Relaxed structures: Mo6AgSe8

One point defect at a time was put into Mo6AgSe8: Se vacancy (next to 1 Ag and 3 Mo); Ag-on-Se antisite (next to 1 Ag and 3 Mo); Se vacancy (next to 4 Mo). The perfect cell has 30 atoms. Its lattice was held, and the atoms relaxed.

A neutral Se vacancy (next to 1 Ag and 3 Mo) in Mo6AgSe8 (R-3), 30-atom cell, relaxed in r2SCAN:
{"group": "R3", "cell": {"a": 9.806, "c": 22.687}, "sites": [["Ag", "3a", 0, 0, 0.5036], ["Ag", "3a", 0, 0, 0.9093], ["Mo", "9b", 0.0146, 0.853, 0.8013], ["Mo", "9b", 0.0176, 0.8516, 0.3025], ["Mo", "9b", 0.1608, 0.0123, 0.2037], ["Mo", "9b", 0.166, 0.0153, 0.7043], ["Se", "3a", 0, 0, 0.114], ["Se", "3a", 0, 0, 0.391], ["Se", "3a", 0, 0, 0.616], ["Se", "9b", 0.0121, 0.6339, 0.3764], ["Se", "9b", 0.0137, 0.6402, 0.8765], ["Se", "9b", 0.0461, 0.3409, 0.9627], ["Se", "9b", 0.0469, 0.3469, 0.465]]}

A neutral Se vacancy (next to 1 Ag and 3 Mo) in Mo6AgSe8 (R-3), 30-atom cell, relaxed in PBEsol:
{"group": "R3", "cell": {"a": 9.541, "c": 22.481}, "sites": [["Ag", "3a", 0, 0, 0.5035], ["Ag", "3a", 0, 0, 0.9109], ["Mo", "9b", 0.0174, 0.8507, 0.8035], ["Mo", "9b", 0.0222, 0.8484, 0.3041], ["Mo", "9b", 0.1674, 0.0164, 0.2022], ["Mo", "9b", 0.1733, 0.0192, 0.7025], ["Se", "3a", 0, 0, 0.1124], ["Se", "3a", 0, 0, 0.3917], ["Se", "3a", 0, 0, 0.6152], ["Se", "9b", 0.0007, 0.379, 0.6283], ["Se", "9b", 0.0051, 0.6279, 0.378], ["Se", "9b", 0.0051, 0.6325, 0.8775], ["Se", "9b", 0.044, 0.3384, 0.4631]]}

A neutral Ag-on-Se antisite (next to 1 Ag and 3 Mo) in Mo6AgSe8 (R-3), 30-atom cell, relaxed in r2SCAN:
30
Lattice="4.9028 2.8306 -7.5625 -4.9028 2.8306 -7.5625 0 5.6612 7.5625" pbc="T T T"
Ag 0.195 5.752 -12.97
Mo -0.825 4.452 -10.527
Mo 1.567 5.539 -10.505
Mo -0.625 7.039 -10.503
Se -1.749 3.248 -8.452
Se -1.3 8.372 -8.405
Mo 0.655 4.313 -8.305
Mo -1.574 5.791 -8.29
Mo 0.868 6.952 -8.302
Se 1.647 2.552 -6.515
Se -0.06 5.71 -6.281
Se -1.295 2.729 -4.668
Se 3.226 5.995 -4.653
Se -1.897 8.288 -4.643
Ag 0.499 5.46 -3.751
Se -3.144 5.239 -2.893
Se 1.288 8.634 -2.879
Se 1.921 3.127 -2.847
Se -0.085 5.698 -1.213
Se -1.876 2.608 -0.895
Ag 3.746 8.36 -0.363
Mo -0.895 4.404 0.811
Mo 1.48 5.56 0.836
Mo -0.691 7.085 0.786
Se 1.185 2.875 0.946
Se -3.02 6.006 0.965
Mo 0.713 4.257 3.036
Mo -1.474 5.762 3.031
Mo 0.868 6.945 3.075
Se 0.18 5.621 5.062

A neutral Ag-on-Se antisite (next to 1 Ag and 3 Mo) in Mo6AgSe8 (R-3), 30-atom cell, relaxed in PBEsol:
30
Lattice="4.7706 2.7543 -7.4937 -4.7706 2.7543 -7.4937 0 5.5087 7.4937" pbc="T T T"
Ag 0.191 5.598 -12.874
Mo -0.847 4.308 -10.475
Mo 1.547 5.368 -10.453
Mo -0.597 6.894 -10.449
Se -1.747 3.133 -8.419
Se -1.22 8.202 -8.359
Mo 0.65 4.135 -8.205
Mo -1.566 5.655 -8.192
Mo 0.904 6.792 -8.188
Se 1.647 2.511 -6.408
Se -0.045 5.556 -6.218
Se -1.229 2.72 -4.636
Se 3.069 5.826 -4.629
Se -1.799 7.987 -4.626
Ag 0.289 5.356 -3.716
Se 1.834 3.101 -2.805
Se -2.979 5.124 -2.813
Se 1.224 8.324 -2.821
Se -0.059 5.539 -1.205
Se -1.771 2.511 -0.932
Ag 3.674 8.157 -0.35
Mo -0.918 4.256 0.777
Mo 1.49 5.383 0.802
Mo -0.668 6.949 0.754
Se 1.137 2.726 0.943
Se -2.983 5.899 0.996
Mo 0.688 4.072 3.037
Mo -1.469 5.633 3.038
Mo 0.898 6.777 3.08
Se 0.197 5.453 5.03

A neutral Se vacancy (next to 4 Mo) in Mo6AgSe8 (R-3), 30-atom cell, relaxed in r2SCAN:
29
Lattice="4.9028 2.8306 -7.5625 -4.9028 2.8306 -7.5625 0 5.6612 7.5625" pbc="T T T"
Se -0.073 5.641 -12.587
Mo -0.951 4.422 -10.583
Mo 1.432 5.531 -10.526
Mo -0.728 7.034 -10.544
Se 2.851 5.314 -8.419
Mo 0.516 4.258 -8.316
Mo -1.663 5.903 -8.26
Mo 0.764 6.902 -8.326
Se 1.818 8.792 -6.658
Se -0.173 5.587 -6.293
Se -1.366 2.703 -4.67
Se 3.07 6.012 -4.653
Se -2.006 8.208 -4.631
Ag 0.339 5.922 -3.755
Se -3.252 5.246 -2.852
Se 1.819 3.002 -2.779
Se 1.132 8.578 -2.836
Se -0.175 5.656 -1.213
Se 3.529 5.576 -0.876
Ag -2.325 8.671 -0.871
Mo -0.985 4.364 0.801
Mo 1.428 5.534 0.809
Mo -0.755 7.025 0.822
Se 1.143 2.91 0.926
Se 1.572 8.11 0.92
Mo 0.572 4.246 3.04
Mo -1.596 5.772 3.027
Mo 0.78 6.909 3.045
Se -0.01 5.632 5.095

A neutral Se vacancy (next to 4 Mo) in Mo6AgSe8 (R-3), 30-atom cell, relaxed in PBEsol:
29
Lattice="4.7706 2.7543 -7.4937 -4.7706 2.7543 -7.4937 0 5.5087 7.4937" pbc="T T T"
Se -0.073 5.5 -12.499
Mo -0.994 4.285 -10.493
Mo 1.438 5.338 -10.483
Mo -0.716 6.908 -10.482
Se 2.817 5.133 -8.367
Mo 0.467 4.089 -8.225
Mo -1.65 5.717 -8.185
Mo 0.791 6.744 -8.201
Se 1.735 8.637 -6.575
Se -0.138 5.466 -6.22
Se -1.292 2.718 -4.633
Se 2.944 5.85 -4.639
Se -1.907 7.944 -4.631
Ag 0.268 5.497 -3.708
Se 1.721 3.04 -2.763
Se -3.099 5.114 -2.789
Se 1.079 8.294 -2.807
Se -0.194 5.539 -1.212
Se 3.448 5.486 -0.901
Ag -2.348 8.42 -0.872
Mo -1.014 4.226 0.752
Mo 1.428 5.357 0.775
Mo -0.713 6.915 0.8
Se 1.636 7.911 0.934
Se 1.095 2.772 0.952
Mo -1.589 5.659 3.037
Mo 0.813 6.758 3.044
Mo 0.557 4.079 3.059
Se 0.015 5.498 5.089
